Crystal record: Sn3Si2GeO12 (P2)

This crystal was built from SnSiO4 (P2; itself made from SiO2 by substitution) by replacing 33.3% of the Si by Ge in an ordered pattern.

Method
Structure relaxed by PBE in our DFT code. Also run on that structure: the hybrid HSE03 (VASP). Relaxed separately: the machine-learned potential MACE-MPA-0 and r2SCAN (our DFT code).

Computing times, on virtual CPUs of a shared Intel Xeon (Granite Rapids) server
Method | k-points | One run
PBE (our DFT code) | 4×4×3 | 3.2 min on 1 CPU
r2SCAN (our DFT code) | 4×4×3 | 69 s on 1 CPU
HSE03 (VASP) | 2×3×2 | not given
MACE-MPA-0 | n/a | under 1 s on 1 CPU
One run is the wall time to compute the 18-atom cell from scratch, at fixed geometry with those k-points, plus any analysis of its bands, orbitals and charges, which differs between methods.

Properties
Band gap (eV): PBE gives 1.98, HSE03 gives 3.36, r2SCAN gives 2.73
Formation energy (eV/atom): PBE gives −1.840, MACE-MPA-0 gives −2.032
Volume per atom (Å³): PBE gives 14.93, MACE-MPA-0 gives 14.97, r2SCAN gives 14.05
Bulk modulus (GPa): MACE-MPA-0 gives 32
Harmonic-mean electron mass (m_e): PBE gives 0.432

In PBE the gap is direct; the valence edge is mainly O p; the conduction edge is mainly Sn s and O p.

Stability
At 0 K, PBE finds no imaginary vibration at the zone centre.

Structure
The crystal is monoclinic, P2 (No. 3), with a = 5.889 Å, b = 5.370 Å, c = 8.572 Å, β = 97.4°. Its sites are O 2e (0.458, 0.776, 0.321), 2e (0.613, 0.258, 0.164), 2e (0.024, 0.608, 0.295), 2e (0.267, 0.625, 0.044), 2e (0.215, 0.198, 0.505), 2e (0.108, 0.043, 0.173); Ge 1c (1/2, 0.438, 0); Si 2e (0.211, 0.761, 0.206); Sn 2e (0.077, 0.261, 0.708), 1d (1/2, 0.002, 1/2). Si has 4 O at 1.64 to 1.65 Å; Ge has 4 O at 1.77 to 1.78 Å.